Crystal record: CoPtRu2Al4 (P4mm)

This crystal was built from CoPtNi2Al4 (P4mm; itself made from PtNi3Al4 by substitution) by replacing Ni by Ru.

Method
The geometry is from PBEsol (VASP, 500 eV cutoff) under symmetry constraints. Single-point runs followed with the hybrid HSE06 (our DFT code). Values from the machine-learned potential SevenNet-0 follow a separate relaxation.

Computing times, on virtual CPUs of a shared AMD EPYC server
Method | k-points | One run
PBEsol (VASP) | 13×13×3 | not given
MS0 (VASP) | 13×13×3 | not given
r2SCAN (our DFT code) | 13×13×3 | 44 s on 1 CPU
HSE06 (our DFT code) | 11×11×3 | 2.7 min on 4 CPUs
HSE03 (our DFT code) | 11×11×3 | 2.3 min on 4 CPUs
SevenNet-0 | n/a | under 1 s on 1 CPU
PBEsol+DMFT (w2dynamics) | 14×14×4 | not given
One run is the wall time to compute the 8-atom cell from scratch, at fixed geometry with those k-points, plus any analysis of its bands, orbitals and charges, which differs between methods. DMFT's k-points and times are for primitive cells, which can have fewer atoms, and one run covers its bands and all the iterations of its loop.

The properties listed below are for a state with no moment on Co. HSE06 tends to make a metal's bands too wide and its moments too large, so a GGA is often nearer to measurement. The density of states is a broadened average over interpolated bands, and can be 20% or more from the value at the Fermi level itself.

Structure
data_CoPtRu2Al4
_symmetry_space_group_name_H-M 'P4mm'
_symmetry_Int_Tables_number 99
_cell_length_a 2.979
_cell_length_b 2.979
_cell_length_c 11.704
_cell_angle_alpha 90
_cell_angle_beta 90
_cell_angle_gamma 90
loop_
_atom_site_label
_atom_site_fract_x
_atom_site_fract_y
_atom_site_fract_z
Al1 0 0 0.8667
Al2 0 0 0.1398
Al3 0 0 0.3726
Al4 0 0 0.6213
Co1 0.5 0.5 0.249
Ru1 0.5 0.5 0.4936
Ru2 0.5 0.5 0.7504
Pt1 0.5 0.5 0.0066

Properties
Property | Method and value
Formation energy (eV/atom) | PBEsol gives −0.737, SevenNet-0 gives −0.814
Volume per atom (Å³) | PBEsol gives 12.98, SevenNet-0 gives 13.28
Bulk modulus (GPa) | SevenNet-0 gives 197
Density of states at E_F (states/eV per atom) | PBEsol gives 0.56, HSE06 gives 0.26
Shear modulus (GPa) | SevenNet-0 gives 56
Debye temperature from elasticity (K) | SevenNet-0 gives 357

It has no band gap in PBEsol, and the states at the Fermi level are mainly Ru d and Co d. It has none in HSE06 or HSE03 either. r2SCAN in our DFT code disagrees on the shear modulus, giving 108 GPa. Dynamical mean-field theory (PBEsol+DMFT in w2dynamics; U = 7.3 eV and J = 0.88 eV on Co d; U = 4.7 eV and J = 0.62 eV on Ru d) describes the paramagnet at 600 K. Such results depend on U and J. The paramagnet is a Fermi liquid. It has a mass enhancement of 1.3 and no large unscreened d moment.

Stability
At 0 K, PBEsol in our DFT code finds no imaginary vibration at the zone centre.